Relaxed structures: NbSnPt2S8

In NbSnPt2S8, every Sn atom was replaced by Ti, Zr or Hf. Each began in the structure of NbSnPt2S8, and the atoms and the lattice relaxed within its symmetry.

NbSnPt2S8 (C2/m), relaxed in rVV10:
{"group": "C2/m", "cell": {"a": 22.447, "b": 3.611, "c": 6.414, "beta": 106.25}, "sites": [["Nb", "2d", 0, 0.5, 0.5], ["Pt", "4i", 0.2499, 0, 0.2495], ["S", "4i", 0.0675, 0, 0.721], ["S", "4i", 0.0685, 0.5, 0.2577], ["S", "4i", 0.193, 0.5, 0.0247], ["S", "4i", 0.1933, 0, 0.526], ["Sn", "2a", 0, 0, 0]]}

NbTiPt2S8 (C2/m), relaxed in rVV10:
{"group": "C2/m", "cell": {"a": 22.925, "b": 3.525, "c": 6.108, "beta": 105.45}, "sites": [["Nb", "2d", 0, 0.5, 0.5], ["Pt", "4i", 0.25, 0.5, 0.75], ["S", "4i", 0.0647, 0.5, 0.9015], ["S", "4i", 0.0664, 0, 0.3963], ["S", "4i", 0.1913, 0, 0.8581], ["S", "4i", 0.1914, 0.5, 0.3582], ["Ti", "2a", 0, 0, 0]]}

NbZrPt2S8 (C2/m), relaxed in rVV10:
{"group": "C2/m", "cell": {"a": 22.947, "b": 3.576, "c": 6.209, "beta": 105.57}, "sites": [["Nb", "2d", 0, 0.5, 0.5], ["Pt", "4i", 0.2498, 0, 0.2497], ["S", "4i", 0.0676, 0, 0.7262], ["S", "4i", 0.0682, 0.5, 0.2436], ["S", "4i", 0.1927, 0.5, 0.0257], ["S", "4i", 0.1929, 0, 0.5269], ["Zr", "2a", 0, 0, 0]]}

NbHfPt2S8 (C2/m), relaxed in rVV10:
{"group": "C2/m", "cell": {"a": 22.988, "b": 3.569, "c": 6.201, "beta": 105.55}, "sites": [["Hf", "2a", 0, 0, 0], ["Nb", "2d", 0, 0.5, 0.5], ["Pt", "4i", 0.2499, 0, 0.2497], ["S", "4i", 0.0672, 0, 0.7286], ["S", "4i", 0.0675, 0.5, 0.24], ["S", "4i", 0.1927, 0.5, 0.0255], ["S", "4i", 0.1929, 0, 0.5267]]}
